Computed properties of Ta3Nb2Bi (Cmmm)

This crystal was derived from Nb5Bi (Cmmm) by replacing 60% of the Nb by Ta in an ordered pattern.

Method
Structure relaxed by r2SCAN in our DFT code. Relaxed separately: the hybrid HSE06 (our DFT code), PBEsol (our DFT code) and the machine-learned potential SevenNet-l3i5.

Computing times, on virtual CPUs of a shared AMD EPYC server
Method | k-points | One run
r2SCAN (our DFT code) | 8×8×10 | 66 s on 1 CPU
r2SCAN (GPAW) | 8×8×10 | not given
PBEsol (our DFT code) | 8×8×10 | 44 s on 1 CPU
mBEEF (VASP) | 8×8×10 | not given
r2SCAN+D3(BJ)-ATM (our DFT code) | 8×8×10 | 42 s on 1 CPU
HSE06 (our DFT code) | 7×7×8 | 45 s on 6 CPUs
SevenNet-l3i5 | n/a | under 1 s on 1 CPU
One run is the wall time to compute the 6-atom cell from scratch, at fixed geometry with those k-points, plus any analysis of its bands, orbitals and charges, which differs between methods.

HSE06 tends to make a metal's bands too wide and its moments too large, so a GGA is often nearer to measurement. The density of states is a broadened average over interpolated bands, and can be 20% or more from the value at the Fermi level itself.

Structure
Orthorhombic, Cmmm (No. 65), with a = 4.642 Å, b = 13.775 Å, c = 3.559 Å
Ta 2a (0, 0, 0), 4i (0, 0.3231, 0)
Nb 4j (0, 0.1623, 1/2)
Bi 2c (0, 1/2, 1/2)

Properties
Property | Method and value
Formation energy (eV/atom) | r2SCAN gives 0.111, HSE06 gives 0.035, PBEsol gives 0.116, SevenNet-l3i5 gives 0.207
Volume per atom (Å³) | r2SCAN gives 18.96, HSE06 gives 18.82, PBEsol gives 18.56, SevenNet-l3i5 gives 19.25
Bulk modulus (GPa) | SevenNet-l3i5 gives 172
Density of states within 0.4 eV of E_F (states/eV per atom) | r2SCAN gives 0.67, HSE06 gives 0.51, PBEsol gives 0.74

It has no band gap in r2SCAN, and the states at the Fermi level are mainly Ta d and Nb d. It has none in HSE06 either.

Stability
At 0 K, r2SCAN finds no imaginary vibration at the zone centre, though PBEsol finds almost no stiffness against one strain. In r2SCAN it is unstable against its elements.